Relaxed structures: In2AlN3

In In2AlN3, every N atom was replaced by P, As or Sb. Each began in the structure of In2AlN3, and the atoms and the lattice relaxed within its symmetry.

In2AlN3 (Cm), relaxed in PBEsol (VASP):
{"group": "Cm", "cell": {"a": 12.391, "b": 3.379, "c": 8.11, "beta": 104.84}, "sites": [["Al", "2a", 0.2245, 0.5, 0.9405], ["Al", "2a", 0.4438, 0, 0.8943], ["In", "2a", 0.0553, 0, 0.6263], ["In", "2a", 0.1128, 0, 0.2077], ["In", "2a", 0.2797, 0.5, 0.5674], ["In", "2a", 0.3873, 0, 0.2671], ["N", "2a", 0.0103, 0.5, 0.1282], ["N", "2a", 0.0726, 0.5, 0.7953], ["N", "2a", 0.1774, 0, 0.4808], ["N", "2a", 0.237, 0, 0.0615], ["N", "2a", 0.3554, 0.5, 0.841], ["N", "2a", 0.404, 0.5, 0.4297]]}

In2AlP3 (Cm), relaxed in PBEsol (VASP):
{"group": "Cm", "cell": {"a": 15.028, "b": 4.051, "c": 9.67, "beta": 105.72}, "sites": [["Al", "2a", 0.2241, 0.5, 0.9408], ["Al", "2a", 0.444, 0, 0.8899], ["In", "2a", 0.0562, 0, 0.6185], ["In", "2a", 0.1133, 0, 0.2124], ["In", "2a", 0.2794, 0.5, 0.5623], ["In", "2a", 0.3888, 0, 0.2712], ["P", "2a", 0.0123, 0.5, 0.1392], ["P", "2a", 0.0709, 0.5, 0.7814], ["P", "2a", 0.1792, 0, 0.484], ["P", "2a", 0.2366, 0, 0.0772], ["P", "2a", 0.3522, 0.5, 0.8331], ["P", "2a", 0.4029, 0.5, 0.4301]]}

In2AlAs3 (Cm), relaxed in PBEsol (VASP):
{"group": "Cm", "cell": {"a": 15.583, "b": 4.201, "c": 10.026, "beta": 105.77}, "sites": [["Al", "2a", 0.2242, 0.5, 0.9407], ["Al", "2a", 0.4442, 0, 0.8898], ["As", "2a", 0.0125, 0.5, 0.14], ["As", "2a", 0.0709, 0.5, 0.7804], ["As", "2a", 0.1792, 0, 0.4841], ["As", "2a", 0.2366, 0, 0.0777], ["As", "2a", 0.3522, 0.5, 0.8328], ["As", "2a", 0.4026, 0.5, 0.4301], ["In", "2a", 0.0561, 0, 0.6178], ["In", "2a", 0.1134, 0, 0.2127], ["In", "2a", 0.2793, 0.5, 0.5623], ["In", "2a", 0.3888, 0, 0.2716]]}

In2AlSb3 (Cm), relaxed in PBEsol (VASP):
{"group": "Cm", "cell": {"a": 16.77, "b": 4.518, "c": 10.778, "beta": 105.85}, "sites": [["Al", "2a", 0.224, 0.5, 0.9411], ["Al", "2a", 0.4443, 0, 0.8891], ["In", "2a", 0.0561, 0, 0.6162], ["In", "2a", 0.1133, 0, 0.2147], ["In", "2a", 0.2792, 0.5, 0.5608], ["In", "2a", 0.3891, 0, 0.2726], ["Sb", "2a", 0.013, 0.5, 0.1426], ["Sb", "2a", 0.0705, 0.5, 0.7767], ["Sb", "2a", 0.1797, 0, 0.4848], ["Sb", "2a", 0.2367, 0, 0.0816], ["Sb", "2a", 0.3513, 0.5, 0.83], ["Sb", "2a", 0.4026, 0.5, 0.4299]]}
